Crystal record: MgYPdRh (F-43m)

This crystal was built from MgYPdAg (F-43m) by replacing Ag by Rh.

Method
We optimised the atoms and lattice with plane-wave r2SCAN in our DFT code, keeping the symmetry. For comparison we relaxed it with PBEsol (our DFT code).

Computing times, on virtual CPUs of a shared AMD EPYC server
Method | k-points | One run
r2SCAN (our DFT code) | 9×9×9 | 30 s on 1 CPU
PBEsol (our DFT code) | 9×9×9 | 14 s on 1 CPU
MS2 (VASP) | 9×9×9 | not given
HSE06 (our DFT code) | 7×7×7 | 53 s on 2 CPUs
sX-LDA (VASP) | 8×8×8 | not given
One run is the wall time to compute the 4-atom cell from scratch, at fixed geometry with those k-points, plus any analysis of its bands, orbitals and charges, which differs between methods. sX-LDA (VASP) takes its exact exchange from every second k-point along each axis.

The plasma energy is the unscreened one, from the bands' slopes on the Fermi surface, which was sampled on a fine grid of its own, and not on the k-mesh. It is not the plasmon's energy, which is shifted by transitions between bands. Among metals that have been measured, Drude fits to optical data mostly come within 10% of such values for simple and noble metals. They are up to about 40% lower for transition metals and their compounds, and lower still for strongly correlated ones. The product ρλ of resistivity and mean free path follows from the Fermi surface alone, which was sampled on a fine grid of its own, and not on the k-mesh. It assumes one mean free path λ for all electrons, and gives neither ρ nor λ by itself. The smaller it is, the less resistivity a thin film's or wire's surfaces add. As a guide to real films it is rough: among metals that have been measured, fits to resistivity against thickness match it for some, and are larger for most, at times tenfold.

Structure
Cubic, F-43m (No. 216), with a = 6.619 Å
Mg 4b (0, 0, 1/2)
Y 4a (0, 0, 0)
Pd 4c (1/4, 1/4, 1/4)
Rh 4d (1/4, 1/4, 3/4)

Stability
At 0 K, the machine-learned potential SevenNet-l3i5 finds no imaginary vibration in a supercell of 32 atoms.

Properties
Formation energy (eV/atom): r2SCAN gives −0.755, PBEsol gives −0.701
Volume per atom (Å³): r2SCAN gives 18.12, PBEsol gives 17.70
Drude plasma energy (mean over directions), in eV: r2SCAN gives 4.61, PBEsol gives 4.56
Resistivity times mean free path, ρλ (mean over directions), in 10⁻¹⁶ Ω m²: r2SCAN gives 12.71, PBEsol gives 12.58

It has no band gap in r2SCAN. It has none in HSE06 or sX-LDA either.